Relaxed structures: LaRuCoB2

In LaRuCoB2, every Co atom was replaced by Cu, Zn or Ir. Each began in the structure of LaRuCoB2, and the atoms and the lattice relaxed within its symmetry.

LaRuCoB2 (I-4m2), relaxed in LDA (VASP):
{"group": "I-4m2", "cell": {"a": 3.745, "c": 9.902}, "sites": [["B", "4e", 0, 0, 0.3308], ["Co", "2c", 0, 0.5, 0.25], ["La", "2a", 0, 0, 0], ["Ru", "2d", 0, 0.5, 0.75]]}

LaRuCoB2 (I-4m2), relaxed in mBEEF (VASP):
{"group": "I-4m2", "cell": {"a": 3.776, "c": 10.074}, "sites": [["B", "4e", 0, 0, 0.3275], ["Co", "2c", 0, 0.5, 0.25], ["La", "2a", 0, 0, 0], ["Ru", "2d", 0, 0.5, 0.75]]}

LaRuCoB2 (I-4m2), relaxed in HSE06 (our DFT code):
{"group": "I-4m2", "cell": {"a": 3.806, "c": 10.001}, "sites": [["B", "4e", 0, 0, 0.3223], ["Co", "2c", 0, 0.5, 0.25], ["La", "2a", 0, 0, 0], ["Ru", "2d", 0, 0.5, 0.75]]}

LaRuCoB2 (I-4m2), relaxed in HSE12s (our DFT code):
{"group": "I-4m2", "cell": {"a": 3.816, "c": 9.964}, "sites": [["B", "4e", 0, 0, 0.3192], ["Co", "2c", 0, 0.5, 0.25], ["La", "2a", 0, 0, 0], ["Ru", "2d", 0, 0.5, 0.75]]}

LaRuCoB2 (I-4m2), relaxed in vdW-DF (SIESTA):
{"group": "I-4m2", "cell": {"a": 3.855, "c": 10.255}, "sites": [["B", "4e", 0, 0, 0.3287], ["Co", "2c", 0, 0.5, 0.25], ["La", "2a", 0, 0, 0], ["Ru", "2d", 0, 0.5, 0.75]]}

LaRuCuB2 (I-4m2), relaxed in PBEsol (our DFT code):
{"group": "I-4m2", "cell": {"a": 3.622, "c": 10.817}, "sites": [["B", "4e", 0, 0, 0.3491], ["Cu", "2c", 0, 0.5, 0.25], ["La", "2a", 0, 0, 0], ["Ru", "2d", 0, 0.5, 0.75]]}

LaRuCuB2 (I-4m2), relaxed in LDA (VASP):
{"group": "I-4m2", "cell": {"a": 3.598, "c": 10.757}, "sites": [["B", "4e", 0, 0, 0.3495], ["Cu", "2c", 0, 0.5, 0.25], ["La", "2a", 0, 0, 0], ["Ru", "2d", 0, 0.5, 0.75]]}

LaRuCuB2 (I-4m2), relaxed in mBEEF (VASP):
{"group": "I-4m2", "cell": {"a": 3.624, "c": 10.975}, "sites": [["B", "4e", 0, 0, 0.3481], ["Cu", "2c", 0, 0.5, 0.25], ["La", "2a", 0, 0, 0], ["Ru", "2d", 0, 0.5, 0.75]]}

LaRuCuB2 (I-4m2), relaxed in r2SCAN+rVV10 (VASP):
{"group": "I-4m2", "cell": {"a": 3.636, "c": 11.005}, "sites": [["B", "4e", 0, 0, 0.3476], ["Cu", "2c", 0, 0.5, 0.25], ["La", "2a", 0, 0, 0], ["Ru", "2d", 0, 0.5, 0.75]]}

LaRuCuB2 (I-4m2), relaxed in HSE06 (our DFT code):
{"group": "I-4m2", "cell": {"a": 3.635, "c": 10.993}, "sites": [["B", "4e", 0, 0, 0.3463], ["Cu", "2c", 0, 0.5, 0.25], ["La", "2a", 0, 0, 0], ["Ru", "2d", 0, 0.5, 0.75]]}

LaRuCuB2 (I-4m2), relaxed in HSE12s (our DFT code):
{"group": "I-4m2", "cell": {"a": 3.635, "c": 10.994}, "sites": [["B", "4e", 0, 0, 0.3452], ["Cu", "2c", 0, 0.5, 0.25], ["La", "2a", 0, 0, 0], ["Ru", "2d", 0, 0.5, 0.75]]}

LaRuCuB2 (I-4m2), relaxed in vdW-DF (SIESTA):
{"group": "I-4m2", "cell": {"a": 3.72, "c": 11.072}, "sites": [["B", "4e", 0, 0, 0.3485], ["Cu", "2c", 0, 0.5, 0.25], ["La", "2a", 0, 0, 0], ["Ru", "2d", 0, 0.5, 0.75]]}

LaRuZnB2 (I-4m2), relaxed in PBEsol (our DFT code):
{"group": "I-4m2", "cell": {"a": 3.63, "c": 11.04}, "sites": [["B", "4e", 0, 0, 0.355], ["La", "2a", 0, 0, 0], ["Ru", "2d", 0, 0.5, 0.75], ["Zn", "2c", 0, 0.5, 0.25]]}

LaRuZnB2 (I-4m2), relaxed in LDA (VASP):
{"group": "I-4m2", "cell": {"a": 3.607, "c": 10.978}, "sites": [["B", "4e", 0, 0, 0.3554], ["La", "2a", 0, 0, 0], ["Ru", "2d", 0, 0.5, 0.75], ["Zn", "2c", 0, 0.5, 0.25]]}

LaRuZnB2 (I-4m2), relaxed in mBEEF (VASP):
{"group": "I-4m2", "cell": {"a": 3.639, "c": 11.202}, "sites": [["B", "4e", 0, 0, 0.3528], ["La", "2a", 0, 0, 0], ["Ru", "2d", 0, 0.5, 0.75], ["Zn", "2c", 0, 0.5, 0.25]]}

LaRuZnB2 (I-4m2), relaxed in r2SCAN+rVV10 (VASP):
{"group": "I-4m2", "cell": {"a": 3.656, "c": 11.201}, "sites": [["B", "4e", 0, 0, 0.3526], ["La", "2a", 0, 0, 0], ["Ru", "2d", 0, 0.5, 0.75], ["Zn", "2c", 0, 0.5, 0.25]]}

LaRuZnB2 (I-4m2), relaxed in HSE06 (our DFT code):
{"group": "I-4m2", "cell": {"a": 3.648, "c": 11.2}, "sites": [["B", "4e", 0, 0, 0.353], ["La", "2a", 0, 0, 0], ["Ru", "2d", 0, 0.5, 0.75], ["Zn", "2c", 0, 0.5, 0.25]]}

LaRuZnB2 (I-4m2), relaxed in HSE12s (our DFT code):
{"group": "I-4m2", "cell": {"a": 3.661, "c": 11.184}, "sites": [["B", "4e", 0, 0, 0.3509], ["La", "2a", 0, 0, 0], ["Ru", "2d", 0, 0.5, 0.75], ["Zn", "2c", 0, 0.5, 0.25]]}

LaRuZnB2 (I-4m2), relaxed in vdW-DF (SIESTA):
{"group": "I-4m2", "cell": {"a": 3.75, "c": 11.239}, "sites": [["B", "4e", 0, 0, 0.3541], ["La", "2a", 0, 0, 0], ["Ru", "2d", 0, 0.5, 0.75], ["Zn", "2c", 0, 0.5, 0.25]]}

LaRuIrB2 (I-4m2), relaxed in LDA (VASP):
{"group": "I-4m2", "cell": {"a": 3.907, "c": 9.9}, "sites": [["B", "4e", 0, 0, 0.3315], ["Ir", "2c", 0, 0.5, 0.25], ["La", "2a", 0, 0, 0], ["Ru", "2d", 0, 0.5, 0.75]]}

LaRuIrB2 (I-4m2), relaxed in mBEEF (VASP):
{"group": "I-4m2", "cell": {"a": 3.921, "c": 10.081}, "sites": [["B", "4e", 0, 0, 0.3278], ["Ir", "2c", 0, 0.5, 0.25], ["La", "2a", 0, 0, 0], ["Ru", "2d", 0, 0.5, 0.75]]}

LaRuIrB2 (I-4m2), relaxed in r2SCAN+rVV10 (VASP):
{"group": "I-4m2", "cell": {"a": 3.948, "c": 10.066}, "sites": [["B", "4e", 0, 0, 0.3286], ["Ir", "2c", 0, 0.5, 0.25], ["La", "2a", 0, 0, 0], ["Ru", "2d", 0, 0.5, 0.75]]}

LaRuIrB2 (I-4m2), relaxed in HSE12s (our DFT code):
{"group": "I-4m2", "cell": {"a": 3.941, "c": 10.084}, "sites": [["B", "4e", 0, 0, 0.3227], ["Ir", "2c", 0, 0.5, 0.25], ["La", "2a", 0, 0, 0], ["Ru", "2d", 0, 0.5, 0.75]]}

LaRuIrB2 (I-4m2), relaxed in vdW-DF (SIESTA):
{"group": "I-4m2", "cell": {"a": 4.01, "c": 10.259}, "sites": [["B", "4e", 0, 0, 0.3276], ["Ir", "2c", 0, 0.5, 0.25], ["La", "2a", 0, 0, 0], ["Ru", "2d", 0, 0.5, 0.75]]}

LaRuIrB2 (I-4m2), held on the lattice of LaRuCoB2, relaxed in r2SCAN (our DFT code):
{"group": "I-4m2", "cell": {"a": 3.792, "c": 10.143}, "sites": [["B", "4e", 0, 0, 0.3373], ["Ir", "2c", 0, 0.5, 0.25], ["La", "2a", 0, 0, 0], ["Ru", "2d", 0, 0.5, 0.75]]}

LaRuIrB2 (I-4m2), held on the lattice of LaRuCoB2, relaxed in PBEsol (our DFT code):
{"group": "I-4m2", "cell": {"a": 3.765, "c": 9.987}, "sites": [["B", "4e", 0, 0, 0.343], ["Ir", "2c", 0, 0.5, 0.25], ["La", "2a", 0, 0, 0], ["Ru", "2d", 0, 0.5, 0.75]]}

LaRuIrB2 (I-4m2), held on the lattice of LaRuCoB2, relaxed in LDA (VASP):
{"group": "I-4m2", "cell": {"a": 3.745, "c": 9.901}, "sites": [["B", "4e", 0, 0, 0.3451], ["Ir", "2c", 0, 0.5, 0.25], ["La", "2a", 0, 0, 0], ["Ru", "2d", 0, 0.5, 0.75]]}

LaRuIrB2 (I-4m2), held on the lattice of LaRuCoB2, relaxed in mBEEF (VASP):
{"group": "I-4m2", "cell": {"a": 3.776, "c": 10.074}, "sites": [["B", "4e", 0, 0, 0.3383], ["Ir", "2c", 0, 0.5, 0.25], ["La", "2a", 0, 0, 0], ["Ru", "2d", 0, 0.5, 0.75]]}

LaRuIrB2 (I-4m2), held on the lattice of LaRuCoB2, relaxed in r2SCAN+rVV10 (VASP):
{"group": "I-4m2", "cell": {"a": 3.79, "c": 10.075}, "sites": [["B", "4e", 0, 0, 0.3401], ["Ir", "2c", 0, 0.5, 0.25], ["La", "2a", 0, 0, 0], ["Ru", "2d", 0, 0.5, 0.75]]}

LaRuIrB2 (I-4m2), held on the lattice of LaRuCoB2, relaxed in HSE06 (our DFT code):
{"group": "I-4m2", "cell": {"a": 3.806, "c": 10.001}, "sites": [["B", "4e", 0, 0, 0.3336], ["Ir", "2c", 0, 0.5, 0.25], ["La", "2a", 0, 0, 0], ["Ru", "2d", 0, 0.5, 0.75]]}

LaRuIrB2 (I-4m2), held on the lattice of LaRuCoB2, relaxed in HSE12s (our DFT code):
{"group": "I-4m2", "cell": {"a": 3.816, "c": 9.965}, "sites": [["B", "4e", 0, 0, 0.3316], ["Ir", "2c", 0, 0.5, 0.25], ["La", "2a", 0, 0, 0], ["Ru", "2d", 0, 0.5, 0.75]]}

LaRuIrB2 (I-4m2), held on the lattice of LaRuCoB2, relaxed in vdW-DF (SIESTA):
{"group": "I-4m2", "cell": {"a": 3.855, "c": 10.255}, "sites": [["B", "4e", 0, 0, 0.3376], ["Ir", "2c", 0, 0.5, 0.25], ["La", "2a", 0, 0, 0], ["Ru", "2d", 0, 0.5, 0.75]]}
